Crystal record: InCu2Ga3O6 (C2/m)

This crystal was modelled from CuGaO2 (R-3m) by replacing 33.3% of the Cu by In in an ordered pattern.

r2SCAN: meta-GGA DFT, gave the structure
PBEsol: plane-wave DFT, relaxed for itself
MACE-MPA-0: machine-learned potential, relaxed for itself

Computing times, on virtual CPUs of a shared AMD EPYC server
Method | k-points | One run
r2SCAN | 8×8×6 | 2 min on 1 CPU
PBEsol | 8×8×6 | 1.7 min on 1 CPU
r2SCAN+D3(BJ)-ATM | 8×8×6 | 1.7 min on 1 CPU
HSE06 | 8×8×6 | 1.8 min on 8 CPUs
HSE12s | 8×8×6 | 2.1 min on 8 CPUs
MACE-MPA-0 | n/a | under 1 s on 1 CPU
One run is the wall time to compute the 12-atom cell from scratch, at fixed geometry with those k-points, plus any analysis of its bands, orbitals and charges, which differs between methods.

A machine-learned potential finds that this structure, once disturbed, distorts and gains at least 6 meV per atom. The density of states is a broadened average over interpolated bands, and can be 20% or more from the value at the Fermi level itself.

{"space_group": "C2/m (No. 12)", "abc_angstrom": [5.171, 8.889, 6.294], "angles": [90, 105.16, 90], "sites": [["O", "8j", 0.1036, 0.3285, 0.3176], ["O", "4i", 0.1316, 0, 0.3615], ["In", "2a", 0, 0, 0], ["Cu", "4g", 0, 0.3271, 0], ["Ga", "2d", 0, 0.5, 0.5], ["Ga", "4h", 0, 0.1692, 0.5]]}

At 0 K, r2SCAN finds it unstable, with imaginary vibration at the zone centre (down to 59i cm⁻¹).

Property | Method and value
Formation energy (eV/atom) | r2SCAN gives −1.458, PBEsol gives −1.340, MACE-MPA-0 gives −1.416
Volume per atom (Å³) | r2SCAN gives 11.63, PBEsol gives 11.64, MACE-MPA-0 gives 12.13
Bulk modulus (GPa) | PBEsol gives 145, MACE-MPA-0 gives 126
Density of states within 0.4 eV of E_F (states/eV per atom) | r2SCAN gives 0.08, PBEsol gives 0.09
Shear modulus (GPa) | PBEsol gives 57, MACE-MPA-0 gives 51
Debye temperature from elasticity (K) | PBEsol gives 438, MACE-MPA-0 gives 414

It has no band gap in r2SCAN.